Relaxed structures: Ti3TaCoAl5

One point defect at a time was put into Ti3TaCoAl5: Co-on-Ti antisite (site 3 of 3); Ta vacancy. The perfect cell has 40 atoms. Its lattice was held, and the atoms relaxed.

Ti3TaCoAl5 (P4mm), relaxed in PBEsol:
{"group": "P4mm", "cell": {"a": 2.799, "c": 19.109}, "sites": [["Al", "1a", 0, 0, 0.0031], ["Al", "1a", 0, 0, 0.215], ["Al", "1a", 0, 0, 0.4245], ["Al", "1a", 0, 0, 0.5734], ["Al", "1a", 0, 0, 0.7841], ["Co", "1b", 0.5, 0.5, 0.499], ["Ta", "1b", 0.5, 0.5, 0.8938], ["Ti", "1b", 0.5, 0.5, 0.1096], ["Ti", "1b", 0.5, 0.5, 0.3199], ["Ti", "1b", 0.5, 0.5, 0.6776]]}

A neutral Co-on-Ti antisite (site 3 of 3) in Ti3TaCoAl5 (P4mm), 40-atom cell, spin-polarized, relaxed in PBEsol:
{"group": "I4mm", "cell": {"a": 5.599, "c": 38.218}, "sites": [["Al", "8c", 0.2448, 0.2448, 0.1442], ["Al", "8c", 0.2457, 0.2457, 0.247], ["Al", "8c", 0.2493, 0.2493, 0.5382], ["Al", "8c", 0.2496, 0.2496, 0.857], ["Al", "8c", 0.2498, 0.2498, 0.9633], ["Co", "2a", 0, 0, 0.0013], ["Co", "2a", 0, 0, 0.1961], ["Co", "2a", 0, 0, 0.501], ["Co", "4b", 0, 0.5, 0.0004], ["Ta", "2a", 0, 0, 0.3029], ["Ta", "2a", 0, 0, 0.8023], ["Ta", "4b", 0, 0.5, 0.3009], ["Ti", "2a", 0, 0, 0.0894], ["Ti", "2a", 0, 0, 0.4106], ["Ti", "2a", 0, 0, 0.5904], ["Ti", "2a", 0, 0, 0.6958], ["Ti", "2a", 0, 0, 0.9108], ["Ti", "4b", 0, 0.5, 0.0922], ["Ti", "4b", 0, 0.5, 0.1956], ["Ti", "4b", 0, 0.5, 0.411]]}

A neutral Ta vacancy in Ti3TaCoAl5 (P4mm), 40-atom cell, spin-polarized, relaxed in PBEsol:
{"group": "I4mm", "cell": {"a": 5.599, "c": 38.218}, "sites": [["Al", "8c", 0.2475, 0.2475, 0.7506], ["Al", "8c", 0.2478, 0.2478, 0.856], ["Al", "8c", 0.2498, 0.2498, 0.5374], ["Al", "8c", 0.25, 0.25, 0.1436], ["Al", "8c", 0.25, 0.25, 0.9623], ["Co", "2a", 0, 0, 0.4993], ["Co", "2a", 0, 0, 0.9995], ["Co", "4b", 0, 0.5, 0.0002], ["Ta", "2a", 0, 0, 0.3032], ["Ta", "4b", 0, 0.5, 0.3031], ["Ti", "2a", 0, 0, 0.0907], ["Ti", "2a", 0, 0, 0.1965], ["Ti", "2a", 0, 0, 0.41], ["Ti", "2a", 0, 0, 0.5909], ["Ti", "2a", 0, 0, 0.6959], ["Ti", "2a", 0, 0, 0.9105], ["Ti", "4b", 0, 0.5, 0.0899], ["Ti", "4b", 0, 0.5, 0.1986], ["Ti", "4b", 0, 0.5, 0.4083]]}
